Relaxed structures: AuCu3

In AuCu3, one Cu atom in 24 (site 1 of 2) was replaced by Li or Cd. All runs used one cell of 32 atoms, in which the atoms and the lattice relaxed.

AuCu3 (I4/mmm), relaxed in HSE06:
{"group": "I4/mmm", "cell": {"a": 3.797, "c": 7.465}, "sites": [["Au", "2b", 0, 0, 0.5], ["Cu", "2a", 0, 0, 0], ["Cu", "4d", 0, 0.5, 0.25]]}

Li substituting for Cu (site 1 of 2) in AuCu3 (I4/mmm), 1 in 24, relaxed in r2SCAN:
{"group": "I4/mmm", "cell": {"a": 7.486, "c": 14.91}, "sites": [["Au", "4d", 0, 0.5, 0.25], ["Au", "4e", 0, 0, 0.2481], ["Au", "8h", 0.2482, 0.2482, 0], ["Cu", "2b", 0, 0, 0.5], ["Cu", "4c", 0, 0.5, 0], ["Cu", "8f", 0.25, 0.25, 0.25], ["Cu", "16n", 0, 0.2481, 0.3752], ["Cu", "16n", 0, 0.2537, 0.1257], ["Li", "2a", 0, 0, 0]]}

Li substituting for Cu (site 1 of 2) in AuCu3 (I4/mmm), 1 in 24, relaxed in PBEsol:
{"group": "I4/mmm", "cell": {"a": 7.434, "c": 14.86}, "sites": [["Au", "4d", 0, 0.5, 0.25], ["Au", "4e", 0, 0, 0.2485], ["Au", "8h", 0.2482, 0.2482, 0], ["Cu", "2b", 0, 0, 0.5], ["Cu", "4c", 0, 0.5, 0], ["Cu", "8f", 0.25, 0.25, 0.25], ["Cu", "16n", 0, 0.2485, 0.3753], ["Cu", "16n", 0, 0.253, 0.1257], ["Li", "2a", 0, 0, 0]]}

Li substituting for Cu (site 1 of 2) in AuCu3 (I4/mmm), 1 in 24, relaxed in HSE06:
{"group": "I4/mmm", "cell": {"a": 7.583, "c": 14.998}, "sites": [["Au", "4d", 0, 0.5, 0.25], ["Au", "4e", 0, 0, 0.2485], ["Au", "8h", 0.2486, 0.2486, 0], ["Cu", "2b", 0, 0, 0.5], ["Cu", "4c", 0, 0.5, 0], ["Cu", "8f", 0.25, 0.25, 0.25], ["Cu", "16n", 0, 0.2486, 0.3752], ["Cu", "16n", 0, 0.2529, 0.1257], ["Li", "2a", 0, 0, 0]]}

Cd substituting for Cu (site 1 of 2) in AuCu3 (I4/mmm), 1 in 24, relaxed in r2SCAN:
{"group": "I4/mmm", "cell": {"a": 7.549, "c": 14.936}, "sites": [["Au", "4d", 0, 0.5, 0.25], ["Au", "4e", 0, 0, 0.2456], ["Au", "8h", 0.2426, 0.2426, 0.5], ["Cd", "2a", 0, 0, 0], ["Cu", "2b", 0, 0, 0.5], ["Cu", "4c", 0, 0.5, 0], ["Cu", "8f", 0.25, 0.25, 0.25], ["Cu", "16n", 0, 0.247, 0.3726], ["Cu", "16n", 0, 0.2592, 0.126]]}

Cd substituting for Cu (site 1 of 2) in AuCu3 (I4/mmm), 1 in 24, relaxed in PBEsol:
{"group": "I4/mmm", "cell": {"a": 7.503, "c": 14.854}, "sites": [["Au", "4d", 0, 0.5, 0.25], ["Au", "4e", 0, 0, 0.2458], ["Au", "8h", 0.2427, 0.2427, 0.5], ["Cd", "2a", 0, 0, 0], ["Cu", "2b", 0, 0, 0.5], ["Cu", "4c", 0, 0.5, 0], ["Cu", "8f", 0.25, 0.25, 0.25], ["Cu", "16n", 0, 0.2471, 0.3727], ["Cu", "16n", 0, 0.2586, 0.1259]]}

Cd substituting for Cu (site 1 of 2) in AuCu3 (I4/mmm), 1 in 24, relaxed in HSE06:
{"group": "I4/mmm", "cell": {"a": 7.631, "c": 15.067}, "sites": [["Au", "4d", 0, 0.5, 0.25], ["Au", "4e", 0, 0, 0.2461], ["Au", "8h", 0.2428, 0.2428, 0.5], ["Cd", "2a", 0, 0, 0], ["Cu", "2b", 0, 0, 0.5], ["Cu", "4c", 0, 0.5, 0], ["Cu", "8f", 0.25, 0.25, 0.25], ["Cu", "16n", 0, 0.2474, 0.3727], ["Cu", "16n", 0, 0.2582, 0.126]]}
